Relaxed structures: IrSbAs

Films of IrSbAs were cut with (001), (010), (100) or (110) faces. Each has the bulk's composition, and bare surfaces. Indices refer to the conventional cell of the ordered crystal (P21/c). The in-plane lattice was held at the bulk's, and all atoms relaxed.

IrSbAs (P21/c), relaxed in r2SCAN+D3(BJ)-ATM:
{"group": "P2_1/c", "cell": {"a": 6.362, "b": 6.325, "c": 6.422, "beta": 113.7}, "sites": [["As", "4e", 0.1527, 0.636, 0.3222], ["Ir", "4e", 0.2152, 0.508, 0.7038], ["Sb", "4e", 0.3458, 0.1278, 0.63]]}

The (001) surface of IrSbAs (P21/c), 8.8 Å film, relaxed in r2SCAN+D3(BJ)-ATM:
18
Lattice="6.3615 0 0 0 6.324 0 0 0 20.2828" pbc="T T F"
Sb 0.543 0.854 6.614
As 3.628 2.281 6.893
Ir 5.804 3.161 7.104
As 5.05 5.438 7.498
Ir 2.819 0.139 7.563
Sb 1.837 4.003 7.809
Sb 5.648 2.307 9.508
As 2.328 0.857 9.765
Ir 4.595 6.257 9.852
Ir 1.607 3.095 10.431
As 3.875 4.02 10.518
Sb 0.555 5.469 10.775
Sb 4.365 0.841 12.474
Ir 3.384 3.301 12.72
As 1.152 2.276 12.785
Ir 0.398 6.323 13.179
As 2.574 5.443 13.39
Sb 5.66 4.016 13.669

The (010) surface of IrSbAs (P21/c), 9.5 Å film, relaxed in r2SCAN:
18
Lattice="6.4427 0.0149 0 -2.5746 5.8413 0 0 0 21.0476" pbc="T T F"
As 2.104 4.936 6.414
Sb -0.15 2.152 6.469
Ir 4.018 1.155 7.546
Ir -0.049 4.633 7.466
Sb 3.925 3.803 8.068
As 1.645 0.934 8.172
As 4.941 0.904 9.674
Sb 0.722 3.807 9.732
Ir 0.753 1.273 10.484
Ir 3.115 4.583 10.563
Sb 3.146 2.049 11.315
As -1.073 4.952 11.374
As 2.223 4.922 12.876
Sb -0.057 2.054 12.979
Ir -0.15 4.701 13.502
Ir 3.917 1.223 13.582
As 1.765 0.921 14.633
Sb 4.018 3.705 14.579

The (010) surface of IrSbAs (P21/c), 9.5 Å film, relaxed in PBEsol:
18
Lattice="6.4179 0.0001 0 -2.5781 5.8055 0 0 0 21.0476" pbc="T T F"
As 2.077 4.907 6.41
Sb -0.183 2.149 6.482
Ir 3.978 1.14 7.549
Ir -0.069 4.614 7.464
Sb 3.894 3.77 8.079
As 1.616 0.934 8.186
As 4.908 0.892 9.674
Sb 0.715 3.778 9.722
Ir 0.738 1.256 10.487
Ir 3.102 4.55 10.561
Sb 3.125 2.028 11.326
As -1.069 4.914 11.374
As 2.224 4.871 12.862
Sb -0.054 2.035 12.968
Ir -0.138 4.665 13.498
Ir 3.909 1.192 13.584
As 1.763 0.899 14.638
Sb 4.023 3.657 14.566

The (010) surface of IrSbAs (P21/c), 9.5 Å film, relaxed in r2SCAN+D3(BJ)-ATM:
18
Lattice="6.4232 0.0126 0 -2.5689 5.8197 0 0 0 21.0476" pbc="T T F"
As 2.102 4.911 6.417
Sb -0.144 2.137 6.472
Ir 4.005 1.15 7.55
Ir -0.05 4.614 7.47
Sb 3.912 3.787 8.077
As 1.638 0.932 8.18
As 4.922 0.902 9.676
Sb 0.718 3.793 9.733
Ir 0.749 1.268 10.486
Ir 3.105 4.565 10.562
Sb 3.137 2.039 11.315
As -1.068 4.93 11.372
As 2.216 4.901 12.868
Sb -0.057 2.046 12.971
Ir -0.151 4.682 13.498
Ir 3.905 1.218 13.578
As 1.753 0.921 14.631
Sb 3.998 3.696 14.575

The (100) surface of IrSbAs (P21/c), 11.6 Å film, relaxed in r2SCAN:
24
Lattice="6.3432 0 0 0 6.4427 0 0 0 22.823" pbc="T T F"
Sb 5.528 0.645 6.531
Sb 3.987 3.867 6.531
Ir 6.34 2.954 7.313
Ir 3.175 6.176 7.313
As 2.284 2.036 7.493
As 0.888 5.257 7.493
As 5.462 2.276 9.406
As 4.052 5.497 9.406
Ir 3.21 1.363 9.74
Ir 6.304 4.584 9.74
Sb 0.808 0.541 10.514
Sb 2.364 3.762 10.514
Sb 3.979 1.359 12.309
Sb 5.535 4.58 12.309
Ir 0.039 0.537 13.083
Ir 3.133 3.758 13.083
As 0.881 2.845 13.417
As 2.291 6.067 13.417
As 4.059 3.085 15.33
As 5.455 6.307 15.33
Ir 0.003 2.167 15.51
Ir 3.168 5.388 15.51
Sb 2.356 1.254 16.292
Sb 0.815 4.476 16.292

The (100) surface of IrSbAs (P21/c), 11.6 Å film, relaxed in PBEsol:
24
Lattice="6.3176 0 0 0 6.4179 0 0 0 22.823" pbc="T T F"
Sb 5.491 0.672 6.593
Sb 3.986 3.881 6.593
Ir 0.003 2.977 7.337
Ir 3.156 6.186 7.337
As 2.264 2.049 7.511
As 0.895 5.258 7.511
As 5.435 2.271 9.427
As 4.042 5.48 9.427
Ir 3.197 1.359 9.747
Ir 6.279 4.568 9.747
Sb 0.812 0.537 10.521
Sb 2.347 3.746 10.521
Sb 3.971 1.355 12.302
Sb 5.506 4.564 12.302
Ir 0.039 0.533 13.076
Ir 3.12 3.742 13.076
As 0.883 2.83 13.396
As 2.276 6.039 13.396
As 4.054 3.052 15.312
As 5.422 6.261 15.312
Ir 6.315 2.124 15.486
Ir 3.162 5.333 15.486
Sb 2.332 1.22 16.23
Sb 0.827 4.429 16.23

The (100) surface of IrSbAs (P21/c), 11.6 Å film, relaxed in r2SCAN+D3(BJ)-ATM:
24
Lattice="6.324 0 0 0 6.4232 0 0 0 22.823" pbc="T T F"
Sb 5.512 0.646 6.54
Sb 3.974 3.858 6.54
Ir 6.323 2.949 7.322
Ir 3.163 6.161 7.322
As 2.278 2.035 7.505
As 0.884 5.247 7.505
As 5.447 2.266 9.413
As 4.039 5.478 9.413
Ir 3.201 1.357 9.746
Ir 6.285 4.569 9.746
Sb 0.806 0.539 10.517
Sb 2.356 3.75 10.517
Sb 3.968 1.355 12.306
Sb 5.518 4.567 12.306
Ir 0.039 0.537 13.077
Ir 3.123 3.749 13.077
As 0.877 2.839 13.41
As 2.285 6.051 13.41
As 4.046 3.07 15.318
As 5.44 6.282 15.318
Ir 0.001 2.156 15.501
Ir 3.161 5.368 15.501
Sb 2.35 1.248 16.283
Sb 0.812 4.46 16.283

The (110) surface of IrSbAs (P21/c), 8.5 Å film, relaxed in r2SCAN:
24
Lattice="6.4427 0.0101 0 -2.5746 8.623 0 0 0 21.3347" pbc="T T F"
Sb 0.884 2.406 6.36
Sb 3.856 8.301 7.295
As -0.757 6.274 7.546
Ir 1.452 7.112 7.562
Ir 2.948 3.029 7.81
As 5.334 2.641 8.319
As 2.336 5.19 8.57
Ir 4.683 4.852 9.299
As 2.109 1.577 9.402
Ir -0.15 0.768 9.755
Sb 1.341 8.267 9.825
Sb 0.577 4.753 10.565
Sb -1.88 7.095 10.77
Sb 3.799 3.591 11.51
Ir 1.422 2.457 11.58
As 5.605 1.658 11.933
Ir 0.456 7.007 12.035
As 2.804 6.669 12.765
As 2.38 0.594 13.016
Ir 4.767 0.206 13.525
Ir 3.688 4.746 13.773
As -0.546 5.574 13.788
Sb 1.284 3.558 14.04
Sb 0.388 0.819 14.975

The (110) surface of IrSbAs (P21/c), 8.5 Å film, relaxed in PBEsol:
24
Lattice="6.4179 0 0 -2.5781 8.58 0 0 0 21.3347" pbc="T T F"
Sb 0.911 2.401 6.381
Sb 3.838 8.272 7.313
As -0.74 6.267 7.583
Ir 1.457 7.104 7.576
Ir 2.966 3.019 7.825
As 5.337 2.616 8.328
As 2.33 5.172 8.57
Ir 4.669 4.82 9.288
As 2.113 1.565 9.4
Ir -0.141 0.771 9.766
Sb 1.329 8.217 9.855
Sb 0.571 4.728 10.57
Sb -1.887 7.058 10.765
Sb 3.772 3.568 11.48
Ir 1.402 2.435 11.569
As 5.567 1.641 11.935
Ir 0.433 6.965 12.047
As 2.772 6.613 12.765
As 2.343 0.589 13.006
Ir 4.713 0.186 13.51
Ir 3.644 4.681 13.759
As -0.577 5.518 13.751
Sb 1.263 3.514 14.021
Sb 0.351 0.805 14.954

The (110) surface of IrSbAs (P21/c), 8.5 Å film, relaxed in r2SCAN+D3(BJ)-ATM:
24
Lattice="6.4232 0.0085 0 -2.5689 8.5943 0 0 0 21.3347" pbc="T T F"
Sb 0.878 2.405 6.366
Sb 3.843 8.276 7.3
As -0.759 6.253 7.55
Ir 1.445 7.095 7.563
Ir 2.943 3.02 7.813
As 5.322 2.632 8.326
As 2.324 5.175 8.575
Ir 4.666 4.835 9.303
As 2.108 1.571 9.404
Ir -0.149 0.766 9.758
Sb 1.334 8.238 9.829
Sb 0.574 4.736 10.565
Sb -1.876 7.072 10.769
Sb 3.787 3.579 11.506
Ir 1.416 2.448 11.576
As 5.583 1.652 11.931
Ir 0.455 6.982 12.031
As 2.797 6.641 12.759
As 2.368 0.591 13.009
Ir 4.747 0.202 13.522
Ir 3.677 4.722 13.771
As -0.543 5.555 13.785
Sb 1.278 3.541 14.035
Sb 0.389 0.809 14.969
